Relaxed structures: SnO2

The crystal structure of SnO2 was changed from P3221 to fluorite or P3121. The composition was held, and the atoms and the lattice relaxed within each structure's symmetry.

SnO2 (P3221), relaxed in LDA (VASP):
{"group": "P3_221", "cell": {"a": 4.988, "c": 6.055}, "sites": [["O", "6c", 0.0036, 0.65, 0.5928], ["Sn", "3a", 0, 0.4095, "1/3"]]}

SnO2 (P3121), relaxed in r2SCAN (VASP):
{"group": "P3_121", "cell": {"a": 5.255, "c": 6.245}, "sites": [["O", "6c", 0.0471, 0.6682, 0.4128], ["Sn", "3a", 0, 0.4281, "2/3"]]}

SnO2 (P3121), relaxed in LDA (VASP):
{"group": "P3_121", "cell": {"a": 4.989, "c": 6.052}, "sites": [["O", "6c", 0.0036, 0.6499, 0.4072], ["Sn", "3a", 0, 0.4093, "2/3"]]}
